ZnGeNAs (R3m)

This crystal was derived from CdSnNAs (R3m; itself made from InAs by substitution) by replacing Cd by Zn, then replacing Sn by Ge.

We optimised the atoms and lattice with plane-wave PBEsol in VASP, keeping the symmetry. For comparison we relaxed it with the machine-learned potential PET-MAD-S 1.6.

Computing times, on virtual CPUs of a shared server
Method | k-points | One run
PBEsol (VASP) | 12×12×12 | 2.1 min on 1 CPU
PET-MAD-S 1.6 | n/a | under 1 s on 1 CPU
One run is the wall time to compute the 4-atom cell from scratch, at fixed geometry with those k-points, plus any analysis of its bands, orbitals and charges, which differs between methods.

A machine-learned potential finds that this structure, once disturbed, distorts and gains at least 178 meV per atom. The density of states is a broadened average over interpolated bands, and can be 20% or more from the value at the Fermi level itself. The Fermi velocity is from interpolated bands, which at times puts it 10 to 20% too low.

The crystal is trigonal (R3m). Its primitive cell in JSON:
{"lattice_angstrom": [[-3.5208, 0.0, 0.0], [1.7604, -3.0491, 0.0], [1.7604, 1.0164, 6.1914]], "species": ["N", "As", "Zn", "Ge"], "fractional": [[0.999, 0.4995, 0.4986], [0.0123, 0.0062, 0.0185], [0.2132, 0.6066, 0.8198], [0.2754, 0.1377, 0.4131]]}

Property | PBEsol | PET-MAD-S 1.6
Formation energy (eV/atom) | 0.260 | 0.273
Volume per atom (Å³) | 16.62 | 16.84
Density of states at E_F (states/eV per atom) | 0.41 | n/a
Mean Fermi velocity (10⁵ m/s) | 4.4 | n/a

It has no band gap in PBEsol.

At 0 K, PET-MAD-S 1.6 finds it unstable against strain. In PBEsol it is unstable against its elements.